Relaxed structures: BaYCuTe3

In BaYCuTe3, one Te atom in 18 (6-fold site) was replaced by As, Br or Sb. All runs used one cell of 36 atoms, in which the atoms and the lattice relaxed.

BaYCuTe3 (Cmcm), relaxed in r2SCAN+rVV10:
{"group": "Cmcm", "cell": {"a": 4.411, "b": 14.801, "c": 11.355}, "sites": [["Ba", "4c", 0, 0.2504, 0.25], ["Cu", "4c", 0, 0.4671, 0.75], ["Te", "4c", 0, 0.0697, 0.75], ["Te", "8f", 0, 0.3627, 0.5615], ["Y", "4a", 0, 0, 0]]}

As substituting for Te (6-fold site) in BaYCuTe3 (Cmcm), 1 in 18, relaxed in r2SCAN:
36
Lattice="6.6081 -7.4629 0.1215 -6.6081 -7.4629 0.1215 0 0.1865 -11.4403" pbc="T T T"
Y 2.203 -7.278 -11.306
Te -4.405 -5.247 -10.577
Te 0.03 -5.24 -10.545
Te 4.376 -5.24 -10.545
Te -0.003 -0.894 -8.597
Te -2.2 -8.357 -8.476
Te 2.203 -8.378 -8.466
Cu -4.405 -6.844 -8.471
Cu 0.017 -6.845 -8.466
Cu 4.389 -6.845 -8.466
Ba -2.192 -3.606 -8.414
Ba -0.01 -11.069 -8.293
Ba 2.203 -3.549 -8.199
Te -0.054 -5.391 -6.269
Te 4.459 -5.391 -6.269
Te -4.405 -5.323 -6.305
Y 2.203 -7.362 -5.595
Y -6.462 -7.489 -5.544
Y -2.349 -7.489 -5.544
Te 0.012 -9.409 -4.904
Te 4.394 -9.409 -4.904
As -4.405 -9.332 -4.881
Ba 0.067 -3.608 -3.027
Ba -2.269 -11.07 -2.905
Cu -4.405 -7.951 -2.908
Ba 2.203 -11.16 -2.762
Cu 0.005 -7.89 -2.734
Cu 4.4 -7.89 -2.734
Te -2.181 -6.359 -2.721
Te 2.203 -6.374 -2.717
Te -0.022 -13.822 -2.599
Te -4.405 -9.428 -0.67
Te -0.01 -9.485 -0.631
Te 4.415 -9.485 -0.631
Y -2.188 -7.445 0.121
Y 6.593 -7.445 0.121

As substituting for Te (6-fold site) in BaYCuTe3 (Cmcm), 1 in 18, relaxed in PBEsol:
36
Lattice="6.4955 -7.306 0.1097 -6.4955 -7.306 0.1097 0 0.1679 -11.2391" pbc="T T T"
Y 2.165 -7.145 -11.116
Te -4.33 -5.106 -10.424
Te 0.038 -5.094 -10.394
Te 4.292 -5.094 -10.394
Te -0.005 -0.895 -8.45
Te -2.16 -8.201 -8.34
Te 2.165 -8.229 -8.326
Cu -4.33 -6.702 -8.335
Cu 0.02 -6.704 -8.338
Cu 4.311 -6.704 -8.338
Ba -2.154 -3.544 -8.283
Ba -0.011 -10.85 -8.173
Ba 2.165 -3.49 -8.068
Te -0.063 -5.257 -6.156
Te 4.394 -5.257 -6.156
Te -4.33 -5.182 -6.193
Y -6.355 -7.342 -5.458
Y -2.305 -7.342 -5.458
Y 2.165 -7.214 -5.505
Te 0.013 -9.259 -4.839
Te 4.318 -9.259 -4.839
As -4.33 -9.187 -4.808
Ba 0.065 -3.536 -2.956
Cu -4.33 -7.775 -2.854
Ba -2.23 -10.842 -2.846
Ba 2.165 -10.927 -2.72
Cu 0.004 -7.741 -2.693
Cu 4.327 -7.741 -2.693
Te -2.142 -6.214 -2.687
Te 2.165 -6.236 -2.676
Te -0.023 -13.52 -2.577
Te -4.33 -9.262 -0.645
Te -0.013 -9.332 -0.607
Te 4.344 -9.332 -0.607
Y -2.146 -7.281 0.109
Y -0.02 -14.587 0.218

As substituting for Te (6-fold site) in BaYCuTe3 (Cmcm), 1 in 18, relaxed in r2SCAN+rVV10:
36
Lattice="6.574 -7.3821 0.0866 -6.574 -7.3821 0.0866 0 0.1325 -11.3569" pbc="T T T"
Y 2.191 -7.253 -11.258
Te -4.383 -5.21 -10.56
Te 0.032 -5.2 -10.532
Te 4.351 -5.2 -10.532
Te -0.005 -0.914 -8.532
Te -2.186 -8.296 -8.445
Te 2.191 -8.321 -8.435
Cu -4.383 -6.79 -8.444
Cu 0.019 -6.789 -8.442
Cu 4.364 -6.789 -8.442
Ba -2.181 -3.597 -8.402
Ba -0.011 -10.979 -8.315
Ba 2.191 -3.545 -8.201
Te -4.383 -5.27 -6.286
Te -0.055 -5.336 -6.25
Te 4.438 -5.336 -6.25
Y 2.191 -7.308 -5.589
Y -6.431 -7.436 -5.538
Y -2.334 -7.436 -5.538
Te 0.012 -9.357 -4.909
Te 4.371 -9.357 -4.909
As -4.383 -9.278 -4.878
Ba 0.066 -3.596 -2.984
Ba -2.257 -10.978 -2.898
Cu -4.383 -7.89 -2.909
Ba 2.191 -11.059 -2.763
Te -0.022 -13.689 -2.653
Cu 0.003 -7.838 -2.748
Cu 4.38 -7.838 -2.748
Te -2.169 -6.307 -2.739
Te 2.191 -6.328 -2.734
Te -4.383 -9.36 -0.666
Te -0.012 -9.415 -0.634
Te 4.394 -9.415 -0.634
Y -2.177 -7.363 0.085
Y -0.015 -14.745 0.172

Br substituting for Te (6-fold site) in BaYCuTe3 (Cmcm), 1 in 18, relaxed in r2SCAN:
36
Lattice="6.6485 -7.4568 -0.0282 -6.6485 -7.4568 -0.0282 0 -0.0435 -11.4255" pbc="T T T"
Y -2.116 -7.584 -11.422
Y 6.548 -7.584 -11.422
Te -4.432 -5.579 -10.818
Te 0.014 -5.509 -10.763
Te 4.418 -5.509 -10.763
Ba 0.014 -11.274 -8.716
Ba -2.23 -3.817 -8.688
Ba 2.216 -3.807 -8.709
Te -2.208 -8.579 -8.569
Te 2.216 -8.551 -8.6
Cu -4.432 -7.075 -8.64
Cu -0.006 -7.036 -8.603
Cu 4.438 -7.036 -8.603
Te -0.008 -1.122 -8.541
Te -4.432 -5.488 -6.517
Te 0.01 -5.431 -6.488
Te 4.422 -5.431 -6.488
Y 2.216 -7.489 -5.754
Y -2.163 -7.431 -5.783
Y 6.595 -7.431 -5.783
Te -0.028 -9.502 -5.05
Te 4.46 -9.502 -5.05
Br -4.432 -9.378 -5.081
Ba 2.216 -11.183 -2.984
Te -0.03 -13.887 -2.93
Ba -2.226 -11.174 -2.93
Cu 0.013 -7.976 -2.891
Cu 4.419 -7.976 -2.891
Te -2.186 -6.43 -2.902
Te 2.216 -6.438 -2.902
Ba 0.01 -3.717 -2.902
Cu -4.432 -7.159 -1.836
Te 0.031 -9.566 -0.78
Te 4.401 -9.566 -0.78
Te -4.432 -9.526 -0.762
Y 2.216 -7.509 -0.047

Br substituting for Te (6-fold site) in BaYCuTe3 (Cmcm), 1 in 18, relaxed in PBEsol:
36
Lattice="6.5391 -7.3 -0.0312 -6.5391 -7.3 -0.0312 0 -0.0479 -11.2388" pbc="T T T"
Y -2.061 -7.44 -11.231
Y 6.421 -7.44 -11.231
Te -4.359 -5.443 -10.659
Te 0.023 -5.363 -10.61
Te 4.336 -5.363 -10.61
Ba 0.014 -11.053 -8.594
Ba -2.194 -3.753 -8.563
Ba 2.18 -3.732 -8.566
Te 2.18 -8.391 -8.457
Cu -4.359 -6.937 -8.501
Cu -0.006 -6.888 -8.468
Cu 4.365 -6.888 -8.468
Te -2.167 -8.421 -8.424
Te -0.012 -1.121 -8.393
Te -4.359 -5.332 -6.409
Te 0.006 -5.278 -6.376
Te 4.353 -5.278 -6.376
Y -2.13 -7.273 -5.687
Y 2.18 -7.325 -5.66
Y 6.489 -7.273 -5.687
Te -0.022 -9.339 -4.998
Te 4.382 -9.339 -4.998
Br -4.359 -9.188 -4.994
Ba 2.18 -10.954 -2.957
Te -0.04 -13.584 -2.882
Ba -2.2 -10.921 -2.902
Cu 0.016 -7.819 -2.854
Cu 4.343 -7.819 -2.854
Te -2.139 -6.284 -2.851
Te 2.18 -6.292 -2.852
Ba 0.02 -3.621 -2.871
Cu -4.359 -6.975 -1.749
Te 0.038 -9.419 -0.768
Te 4.322 -9.419 -0.768
Te -4.359 -9.357 -0.725
Y 2.18 -7.365 -0.047

Br substituting for Te (6-fold site) in BaYCuTe3 (Cmcm), 1 in 18, relaxed in r2SCAN+rVV10:
36
Lattice="6.6127 -7.3766 -0.0129 -6.6127 -7.3766 -0.0129 0 -0.0199 -11.352" pbc="T T T"
Y -2.104 -7.477 -11.334
Y 6.513 -7.477 -11.334
Te -4.408 -5.472 -10.739
Te 0.016 -5.401 -10.689
Te 4.393 -5.401 -10.689
Ba 0.016 -11.129 -8.621
Cu -4.408 -6.967 -8.567
Ba -2.22 -3.753 -8.608
Ba 2.204 -3.742 -8.619
Te -2.196 -8.465 -8.5
Te 2.204 -8.437 -8.529
Cu -0.005 -6.926 -8.533
Cu 4.414 -6.926 -8.533
Te -0.008 -1.089 -8.487
Te -4.408 -5.391 -6.438
Te 0.009 -5.332 -6.412
Te 4.399 -5.332 -6.412
Y 2.204 -7.393 -5.698
Y -2.152 -7.341 -5.728
Y 6.561 -7.341 -5.728
Te -0.022 -9.416 -5.024
Te 4.431 -9.416 -5.024
Br -4.408 -9.29 -5.047
Ba 2.204 -11.069 -2.952
Te -0.037 -13.736 -2.879
Ba -2.22 -11.042 -2.911
Cu 0.019 -7.902 -2.86
Cu 4.39 -7.902 -2.86
Te -2.167 -6.36 -2.866
Te 2.204 -6.363 -2.863
Ba 0.016 -3.665 -2.898
Cu -4.408 -7.117 -1.84
Te 0.031 -9.488 -0.752
Te 4.378 -9.488 -0.752
Te -4.408 -9.449 -0.722
Y 2.204 -7.43 -0.028

Sb substituting for Te (6-fold site) in BaYCuTe3 (Cmcm), 1 in 18, relaxed in r2SCAN:
36
Lattice="6.6307 -7.482 0.0599 -6.6307 -7.482 0.0599 0 0.0919 -11.4416" pbc="T T T"
Y 2.21 -7.381 -11.373
Te -4.42 -5.347 -10.653
Te 0.012 -5.346 -10.637
Te 4.408 -5.346 -10.637
Te -0.008 -0.955 -8.597
Te 2.21 -8.454 -8.524
Te -2.202 -8.437 -8.537
Cu -4.42 -6.923 -8.531
Cu 0.006 -6.925 -8.521
Cu 4.414 -6.925 -8.521
Ba -2.206 -3.67 -8.492
Ba -0.005 -11.152 -8.432
Ba 2.21 -3.626 -8.415
Te -4.42 -5.39 -6.376
Te -0.019 -5.424 -6.355
Te 4.44 -5.424 -6.355
Y 2.21 -7.435 -5.657
Y -6.573 -7.484 -5.641
Y -2.268 -7.484 -5.641
Sb -4.42 -9.546 -4.994
Te 0.005 -9.478 -4.947
Te 4.415 -9.478 -4.947
Cu -4.42 -7.994 -2.927
Ba 0.015 -3.711 -2.899
Ba -2.225 -11.193 -2.839
Ba 2.21 -11.203 -2.808
Cu -0.001 -7.935 -2.8
Cu 4.422 -7.935 -2.8
Te -2.211 -6.418 -2.791
Te 2.21 -6.425 -2.79
Te 0.001 -13.9 -2.731
Te -4.42 -9.473 -0.689
Te 0 -9.499 -0.667
Te 4.42 -9.499 -0.667
Y -0.004 -14.948 0.118
Y -2.206 -7.466 0.058

Sb substituting for Te (6-fold site) in BaYCuTe3 (Cmcm), 1 in 18, relaxed in PBEsol:
36
Lattice="6.5152 -7.3225 0.0455 -6.5152 -7.3225 0.0455 0 0.0695 -11.241" pbc="T T T"
Y 2.172 -7.244 -11.188
Te -4.343 -5.212 -10.498
Te 0.013 -5.208 -10.486
Te 4.33 -5.208 -10.486
Te -2.162 -8.283 -8.397
Te 2.172 -8.304 -8.389
Cu -4.343 -6.786 -8.393
Cu 0.011 -6.784 -8.386
Cu 4.333 -6.784 -8.386
Ba -2.167 -3.611 -8.361
Te -0.01 -0.961 -8.443
Ba -0.005 -10.934 -8.316
Ba 2.172 -3.566 -8.3
Te -4.343 -5.246 -6.264
Te -0.018 -5.278 -6.243
Te 4.361 -5.278 -6.243
Y -6.461 -7.333 -5.555
Y -2.226 -7.333 -5.555
Y 2.172 -7.289 -5.573
Sb -4.343 -9.399 -4.939
Te 0.001 -9.326 -4.886
Te 4.342 -9.326 -4.886
Cu -4.343 -7.826 -2.886
Ba -2.183 -10.961 -2.789
Ba 2.172 -10.965 -2.769
Cu -0.003 -7.778 -2.763
Cu 4.346 -7.778 -2.763
Te -2.175 -6.273 -2.757
Te 2.172 -6.282 -2.758
Ba 0.012 -3.639 -2.834
Te 0.004 -13.596 -2.711
Te -4.343 -9.311 -0.674
Te 0 -9.339 -0.648
Te 4.344 -9.339 -0.648
Y -2.167 -7.306 0.045
Y -0.005 -14.628 0.091

Sb substituting for Te (6-fold site) in BaYCuTe3 (Cmcm), 1 in 18, relaxed in r2SCAN+rVV10:
36
Lattice="6.5932 -7.4058 0.0387 -6.5932 -7.4058 0.0387 0 0.0592 -11.3639" pbc="T T T"
Y 2.198 -7.338 -11.317
Te -4.396 -5.297 -10.621
Te 0.012 -5.295 -10.607
Te 4.383 -5.295 -10.607
Te -2.188 -8.37 -8.497
Te 2.198 -8.389 -8.485
Cu -4.396 -6.862 -8.492
Cu 0.009 -6.862 -8.484
Cu 4.387 -6.862 -8.484
Ba -2.193 -3.65 -8.465
Te -0.009 -0.964 -8.536
Ba -0.005 -11.056 -8.426
Ba 2.198 -3.607 -8.398
Te -0.018 -5.361 -6.324
Te 4.414 -5.361 -6.324
Te -4.395 -5.327 -6.344
Y -6.538 -7.422 -5.625
Y -2.253 -7.422 -5.625
Y 2.198 -7.376 -5.641
Sb -4.396 -9.487 -4.989
Te 0.004 -9.42 -4.943
Te 4.392 -9.42 -4.943
Cu -4.395 -7.934 -2.923
Ba 0.014 -3.69 -2.865
Te 0.002 -13.77 -2.757
Ba -2.211 -11.096 -2.826
Ba 2.198 -11.103 -2.802
Cu -0.003 -7.878 -2.802
Cu 4.398 -7.878 -2.802
Te -2.2 -6.364 -2.795
Te 2.198 -6.373 -2.795
Te -4.396 -9.405 -0.681
Te 0 -9.43 -0.662
Te 4.396 -9.43 -0.662
Y -2.194 -7.39 0.037
Y -0.004 -14.795 0.076
